Relaxed structures: HfSnO4

In HfSnO4, every Sn atom was replaced by Ge or Pb. Each began in the structure of HfSnO4, and the atoms and the lattice relaxed within its symmetry.

HfSnO4 (Pmmm), relaxed in r2SCAN (our DFT code):
{"group": "Pmmm", "cell": {"a": 3.206, "b": 6.795, "c": 6.802}, "sites": [["Hf", "1d", 0.5, 0, 0.5], ["Hf", "1g", 0, 0.5, 0.5], ["O", "2o", 0.5, 0.1945, 0], ["O", "2p", 0.5, 0.3056, 0.5], ["O", "2q", 0, 0, 0.3038], ["O", "2r", 0, 0.5, 0.1932], ["Sn", "1a", 0, 0, 0], ["Sn", "1f", 0.5, 0.5, 0]]}

HfSnO4 (Pmmm), relaxed in LDA (VASP):
{"group": "Pmmm", "cell": {"a": 3.183, "b": 6.737, "c": 6.75}, "sites": [["Hf", "1d", 0.5, 0, 0.5], ["Hf", "1g", 0, 0.5, 0.5], ["O", "2o", 0.5, 0.1948, 0], ["O", "2p", 0.5, 0.3059, 0.5], ["O", "2q", 0, 0, 0.3056], ["O", "2r", 0, 0.5, 0.1951], ["Sn", "1a", 0, 0, 0], ["Sn", "1f", 0.5, 0.5, 0]]}

HfGeO4 (Pmmm), relaxed in r2SCAN (our DFT code):
{"group": "Pmmm", "cell": {"a": 3.056, "b": 6.566, "c": 6.629}, "sites": [["Ge", "1a", 0, 0, 0], ["Ge", "1d", 0.5, 0, 0.5], ["Hf", "1f", 0.5, 0.5, 0], ["Hf", "1g", 0, 0.5, 0.5], ["O", "2m", 0, 0.2884, 0], ["O", "2n", 0, 0.1814, 0.5], ["O", "2s", 0.5, 0, 0.1924], ["O", "2t", 0.5, 0.5, 0.3033]]}

HfGeO4 (Pmmm), relaxed in PBEsol (our DFT code):
{"group": "Pmmm", "cell": {"a": 3.057, "b": 6.577, "c": 6.634}, "sites": [["Ge", "1a", 0, 0, 0], ["Ge", "1d", 0.5, 0, 0.5], ["Hf", "1f", 0.5, 0.5, 0], ["Hf", "1g", 0, 0.5, 0.5], ["O", "2m", 0, 0.2897, 0], ["O", "2n", 0, 0.1822, 0.5], ["O", "2s", 0.5, 0, 0.1922], ["O", "2t", 0.5, 0.5, 0.3035]]}

HfGeO4 (Pmmm), relaxed in LDA (VASP):
{"group": "Pmmm", "cell": {"a": 3.044, "b": 6.526, "c": 6.568}, "sites": [["Ge", "1a", 0, 0, 0], ["Ge", "1d", 0.5, 0, 0.5], ["Hf", "1f", 0.5, 0.5, 0], ["Hf", "1g", 0, 0.5, 0.5], ["O", "2m", 0, 0.2909, 0], ["O", "2n", 0, 0.1835, 0.5], ["O", "2s", 0.5, 0, 0.1931], ["O", "2t", 0.5, 0.5, 0.3037]]}

HfPbO4 (Pmmm), relaxed in r2SCAN (our DFT code):
{"group": "Pmmm", "cell": {"a": 3.292, "b": 6.948, "c": 6.965}, "sites": [["Hf", "1d", 0.5, 0, 0.5], ["Hf", "1g", 0, 0.5, 0.5], ["O", "2o", 0.5, 0.1948, 0], ["O", "2p", 0.5, 0.307, 0.5], ["O", "2q", 0, 0, 0.3134], ["O", "2r", 0, 0.5, 0.2014], ["Pb", "1a", 0, 0, 0], ["Pb", "1f", 0.5, 0.5, 0]]}

HfPbO4 (Pmmm), relaxed in PBEsol (our DFT code):
{"group": "Pmmm", "cell": {"a": 3.287, "b": 6.95, "c": 6.969}, "sites": [["Hf", "1d", 0.5, 0, 0.5], ["Hf", "1g", 0, 0.5, 0.5], ["O", "2o", 0.5, 0.1948, 0], ["O", "2p", 0.5, 0.3073, 0.5], ["O", "2q", 0, 0, 0.3143], ["O", "2r", 0, 0.5, 0.2022], ["Pb", "1a", 0, 0, 0], ["Pb", "1f", 0.5, 0.5, 0]]}

HfPbO4 (Pmmm), relaxed in LDA (VASP):
{"group": "Pmmm", "cell": {"a": 3.272, "b": 6.913, "c": 6.921}, "sites": [["Hf", "1d", 0.5, 0, 0.5], ["Hf", "1g", 0, 0.5, 0.5], ["O", "2o", 0.5, 0.1952, 0], ["O", "2p", 0.5, 0.3073, 0.5], ["O", "2q", 0, 0, 0.3157], ["O", "2r", 0, 0.5, 0.2041], ["Pb", "1a", 0, 0, 0], ["Pb", "1f", 0.5, 0.5, 0]]}

HfPbO4 (Pmmm), held on the lattice of HfSnO4, relaxed in r2SCAN (our DFT code):
{"group": "Pmmm", "cell": {"a": 3.206, "b": 6.795, "c": 6.802}, "sites": [["Hf", "1d", 0.5, 0, 0.5], ["Hf", "1g", 0, 0.5, 0.5], ["O", "2o", 0.5, 0.1964, 0], ["O", "2p", 0.5, 0.3053, 0.5], ["O", "2q", 0, 0, 0.3105], ["O", "2r", 0, 0.5, 0.202], ["Pb", "1a", 0, 0, 0], ["Pb", "1f", 0.5, 0.5, 0]]}

HfPbO4 (Pmmm), held on the lattice of HfSnO4, relaxed in PBEsol (our DFT code):
{"group": "Pmmm", "cell": {"a": 3.204, "b": 6.796, "c": 6.806}, "sites": [["Hf", "1d", 0.5, 0, 0.5], ["Hf", "1g", 0, 0.5, 0.5], ["O", "2o", 0.5, 0.1964, 0], ["O", "2p", 0.5, 0.3055, 0.5], ["O", "2q", 0, 0, 0.3113], ["O", "2r", 0, 0.5, 0.2026], ["Pb", "1a", 0, 0, 0], ["Pb", "1f", 0.5, 0.5, 0]]}

HfPbO4 (Pmmm), held on the lattice of HfSnO4, relaxed in LDA (VASP):
{"group": "Pmmm", "cell": {"a": 3.183, "b": 6.737, "c": 6.75}, "sites": [["Hf", "1d", 0.5, 0, 0.5], ["Hf", "1g", 0, 0.5, 0.5], ["O", "2o", 0.5, 0.1967, 0], ["O", "2p", 0.5, 0.3055, 0.5], ["O", "2q", 0, 0, 0.313], ["O", "2r", 0, 0.5, 0.2049], ["Pb", "1a", 0, 0, 0], ["Pb", "1f", 0.5, 0.5, 0]]}
